Ta5In11 (P4mm)

Ta5In11 was derived from Ti5Al11 (P4mm) by replacing Al by In, then replacing Ti by Ta.

The geometry is from r2SCAN (VASP, 450 eV cutoff) under symmetry constraints. Values from PBEsol (VASP) and the machine-learned potential MACE-MPA-0 follow a separate relaxation.

Computing times, on virtual CPUs of a shared Intel Xeon server
Method | k-points | One run
r2SCAN (VASP) | 8×8×2 | not given
r2SCAN (GPAW) | 8×8×2 | 12 min on 8 CPUs
PBEsol (VASP) | 8×8×2 | not given
mBEEF (VASP) | 8×8×2 | not given
MACE-MPA-0 | n/a | under 1 s on 1 CPU
One run is the wall time to compute the 16-atom cell from scratch, at fixed geometry with those k-points, plus any analysis of its bands, orbitals and charges, which differs between methods.

The density of states is a broadened average over interpolated bands, and can be 20% or more from the value at the Fermi level itself.

The crystal is tetragonal (P4mm). Its primitive cell in extended XYZ format, in Å:
16
Lattice="2.9542 0 2.9542 2.9542 0 -2.9542 0 18.7871 0" pbc="T T T"
In 0 13.83 0
In 2.954 4.625 0
In 2.954 18.692 0
In 1.477 2.224 1.477
In 1.477 2.224 -1.477
In 1.477 7.017 1.477
In 1.477 7.017 -1.477
In 1.477 11.472 1.477
In 1.477 11.472 -1.477
In 1.477 16.245 1.477
In 1.477 16.245 -1.477
Ta 0 18.568 0
Ta 0 4.587 0
Ta 0 9.267 0
Ta 2.954 9.223 0
Ta 2.954 13.908 0

Formation energy (eV/atom): r2SCAN gives 0.227, PBEsol gives 0.244, MACE-MPA-0 gives 0.299
Volume per atom (Å³): r2SCAN gives 20.50, PBEsol gives 20.06, MACE-MPA-0 gives 20.77
Density of states within 0.4 eV of E_F (states/eV per atom): r2SCAN gives 0.48, PBEsol gives 0.55

It has no band gap in r2SCAN, and the states at the Fermi level are mainly Ta d.

At 0 K, MACE-MPA-0 finds it unstable against strain. In r2SCAN it is unstable against its elements.